Relaxed structures: NiSn4

Biaxial strain was applied to NiSn4 in the (001) plane. Positive strain is tensile. Indices refer to the conventional cell of the ordered crystal (Fmmm). On the tetragonal axes of the simpler crystal in which Ni and Sn aren't told apart, (001) is of the type {001}. The atoms and the rest of the lattice relaxed, so that the only stress is the imposed one.

NiSn4 (I4/mmm), relaxed in r2SCAN (our DFT code):
{"group": "I4/mmm", "cell": {"a": 4.386, "c": 12.305}, "sites": [["Ni", "2a", 0, 0, 0], ["Sn", "8g", 0, 0.5, 0.128]]}

NiSn4 (I4/mmm), relaxed in PBEsol (our DFT code):
{"group": "I4/mmm", "cell": {"a": 4.361, "c": 12.224}, "sites": [["Ni", "2a", 0, 0, 0], ["Sn", "8g", 0, 0.5, 0.1281]]}

NiSn4 (I4/mmm), relaxed in optB88-vdW (VASP):
{"group": "I4/mmm", "cell": {"a": 4.438, "c": 12.461}, "sites": [["Ni", "2a", 0, 0, 0], ["Sn", "8g", 0, 0.5, 0.128]]}

NiSn4 (I4/mmm), relaxed in HSE06 (our DFT code):
{"group": "I4/mmm", "cell": {"a": 4.378, "c": 12.291}, "sites": [["Ni", "2a", 0, 0, 0], ["Sn", "8g", 0, 0.5, 0.1282]]}

NiSn4 (I4/mmm), -2.4% biaxial strain in the (001) plane, relaxed in r2SCAN (our DFT code):
{"group": "I4/mmm", "cell": {"a": 4.28, "c": 12.421}, "sites": [["Ni", "2a", 0, 0, 0], ["Sn", "8g", 0, 0.5, 0.1287]]}

NiSn4 (I4/mmm), -2.4% biaxial strain in the (001) plane, relaxed in PBEsol (our DFT code):
{"group": "Fmmm", "cell": {"a": 6.017, "b": 6.019, "c": 12.347}, "sites": [["Ni", "4a", 0, 0, 0], ["Sn", "16j", 0.25, 0.25, 0.1289]]}

NiSn4 (I4/mmm), -2.4% biaxial strain in the (001) plane, relaxed in optB88-vdW (VASP):
{"group": "I4/mmm", "cell": {"a": 4.331, "c": 12.572}, "sites": [["Ni", "2a", 0, 0, 0], ["Sn", "8g", 0, 0.5, 0.1287]]}

NiSn4 (I4/mmm), -2.4% biaxial strain in the (001) plane, relaxed in HSE06 (our DFT code):
{"group": "I4/mmm", "cell": {"a": 4.273, "c": 12.384}, "sites": [["Ni", "2a", 0, 0, 0], ["Sn", "8g", 0, 0.5, 0.1288]]}

NiSn4 (I4/mmm), -1.2% biaxial strain in the (001) plane, relaxed in r2SCAN (our DFT code):
{"group": "I4/mmm", "cell": {"a": 4.333, "c": 12.367}, "sites": [["Ni", "2a", 0, 0, 0], ["Sn", "8g", 0, 0.5, 0.1283]]}

NiSn4 (I4/mmm), -1.2% biaxial strain in the (001) plane, relaxed in PBEsol (our DFT code):
{"group": "Fmmm", "cell": {"a": 6.091, "b": 6.093, "c": 12.293}, "sites": [["Ni", "4a", 0, 0, 0], ["Sn", "16j", 0.25, 0.25, 0.1285]]}

NiSn4 (I4/mmm), -1.2% biaxial strain in the (001) plane, relaxed in optB88-vdW (VASP):
{"group": "I4/mmm", "cell": {"a": 4.384, "c": 12.524}, "sites": [["Ni", "2a", 0, 0, 0], ["Sn", "8g", 0, 0.5, 0.1283]]}

NiSn4 (I4/mmm), -1.2% biaxial strain in the (001) plane, relaxed in HSE06 (our DFT code):
{"group": "I4/mmm", "cell": {"a": 4.326, "c": 12.331}, "sites": [["Ni", "2a", 0, 0, 0], ["Sn", "8g", 0, 0.5, 0.1286]]}

NiSn4 (I4/mmm), +1.2% biaxial strain in the (001) plane, relaxed in r2SCAN (our DFT code):
{"group": "I4/mmm", "cell": {"a": 4.438, "c": 12.231}, "sites": [["Ni", "2a", 0, 0, 0], ["Sn", "8g", 0, 0.5, 0.1278]]}

NiSn4 (I4/mmm), +1.2% biaxial strain in the (001) plane, relaxed in PBEsol (our DFT code):
{"group": "Fmmm", "cell": {"a": 6.239, "b": 6.241, "c": 12.153}, "sites": [["Ni", "4a", 0, 0, 0], ["Sn", "16j", 0.25, 0.25, 0.1278]]}

NiSn4 (I4/mmm), +1.2% biaxial strain in the (001) plane, relaxed in optB88-vdW (VASP):
{"group": "I4/mmm", "cell": {"a": 4.491, "c": 12.39}, "sites": [["Ni", "2a", 0, 0, 0], ["Sn", "8g", 0, 0.5, 0.1276]]}

NiSn4 (I4/mmm), +1.2% biaxial strain in the (001) plane, relaxed in HSE06 (our DFT code):
{"group": "I4/mmm", "cell": {"a": 4.431, "c": 12.252}, "sites": [["Ni", "2a", 0, 0, 0], ["Sn", "8g", 0, 0.5, 0.1277]]}

NiSn4 (I4/mmm), +2.4% biaxial strain in the (001) plane, relaxed in r2SCAN (our DFT code):
{"group": "I4/mmm", "cell": {"a": 4.491, "c": 12.174}, "sites": [["Ni", "2a", 0, 0, 0], ["Sn", "8g", 0, 0.5, 0.1274]]}

NiSn4 (I4/mmm), +2.4% biaxial strain in the (001) plane, relaxed in PBEsol (our DFT code):
{"group": "Fmmm", "cell": {"a": 6.313, "b": 6.315, "c": 12.099}, "sites": [["Ni", "4a", 0, 0, 0], ["Sn", "16j", 0.25, 0.25, 0.1274]]}

NiSn4 (I4/mmm), +2.4% biaxial strain in the (001) plane, relaxed in optB88-vdW (VASP):
{"group": "I4/mmm", "cell": {"a": 4.544, "c": 12.34}, "sites": [["Ni", "2a", 0, 0, 0], ["Sn", "8g", 0, 0.5, 0.1272]]}

NiSn4 (I4/mmm), +2.4% biaxial strain in the (001) plane, relaxed in HSE06 (our DFT code):
{"group": "I4/mmm", "cell": {"a": 4.483, "c": 12.19}, "sites": [["Ni", "2a", 0, 0, 0], ["Sn", "8g", 0, 0.5, 0.1274]]}

NiSn4 (I4/mmm), +2.4% biaxial strain in the (001) plane, other dimensions held, relaxed in r2SCAN (our DFT code):
{"group": "I4/mmm", "cell": {"a": 4.491, "c": 12.305}, "sites": [["Ni", "2a", 0, 0, 0], ["Sn", "8g", 0, 0.5, 0.1272]]}

NiSn4 (I4/mmm), +2.4% biaxial strain in the (001) plane, other dimensions held, relaxed in PBEsol (our DFT code):
{"group": "Fmmm", "cell": {"a": 6.313, "b": 6.315, "c": 12.22}, "sites": [["Ni", "4a", 0, 0, 0], ["Sn", "16j", 0.25, 0.25, 0.1273]]}

NiSn4 (I4/mmm), +2.4% biaxial strain in the (001) plane, other dimensions held, relaxed in optB88-vdW (VASP):
{"group": "I4/mmm", "cell": {"a": 4.544, "c": 12.461}, "sites": [["Ni", "2a", 0, 0, 0], ["Sn", "8g", 0, 0.5, 0.127]]}

NiSn4 (I4/mmm), +2.4% biaxial strain in the (001) plane, other dimensions held, relaxed in HSE06 (our DFT code):
{"group": "I4/mmm", "cell": {"a": 4.483, "c": 12.289}, "sites": [["Ni", "2a", 0, 0, 0], ["Sn", "8g", 0, 0.5, 0.1272]]}
